YSc2Al6 (P6/mmm)

The starting structure is a calculated one from the Alexandria database (agm005601005).

Method
Structure relaxed by r2SCAN in our DFT code. Relaxed separately: the hybrid HSE06 (our DFT code), PBEsol (our DFT code) and the machine-learned potential MACE-MPA-0.

Computing times, on virtual CPUs of a shared AMD EPYC server
Method | k-points | One run
r2SCAN (our DFT code) | 5×5×9 | 20 s on 1 CPU
r2SCAN (VASP) | 5×5×9 | not given
PBEsol (our DFT code) | 5×5×9 | 13 s on 1 CPU
r2SCAN+SOC (our DFT code) | 5×5×9 | 35 s on 1 CPU
MS-B86bl (VASP) | 5×5×9 | not given
HSE06 (our DFT code) | 5×5×9 | 24 s on 4 CPUs
HISS (our DFT code) | 5×5×9 | 26 s on 4 CPUs
MACE-MPA-0 | n/a | under 1 s on 1 CPU
One run is the wall time to compute the 9-atom cell from scratch, at fixed geometry with those k-points, plus any analysis of its bands, orbitals and charges, which differs between methods.

HSE06 tends to make a metal's bands too wide and its moments too large, so a GGA is often nearer to measurement. The density of states is a broadened average over interpolated bands, and can be 20% or more from the value at the Fermi level itself.

Structure
The crystal is hexagonal, P6/mmm (No. 191), with a = 7.748 Å, c = 3.327 Å. Its sites are Al 6k (0, 0.3364, 1/2); Sc 2c (1/3, 2/3, 0); Y 1a (0, 0, 0).

Properties
Property | Method and value
Formation energy (eV/atom) | r2SCAN gives −0.508, HSE06 gives −0.521, PBEsol gives −0.472, MACE-MPA-0 gives −0.460
Volume per atom (Å³) | r2SCAN gives 19.22, HSE06 gives 19.23, PBEsol gives 18.86, MACE-MPA-0 gives 19.16
Bulk modulus (GPa) | HSE06 gives 83, PBEsol gives 84, MACE-MPA-0 gives 76
Density of states at E_F (states/eV per atom) | r2SCAN gives 0.37, HSE06 gives 0.33, PBEsol gives 0.40
Shear modulus (GPa) | HSE06 gives 69, PBEsol gives 68, MACE-MPA-0 gives 64
Debye temperature from elasticity (K) | HSE06 gives 560, PBEsol gives 556, MACE-MPA-0 gives 541
Highest phonon at Γ (cm⁻¹) | HSE06 gives 425, PBEsol gives 420, MACE-MPA-0 gives 391

It has no band gap in r2SCAN. It has none in HSE06 or HISS either.

Stability
At 0 K, PBEsol finds no imaginary vibration at the zone centre.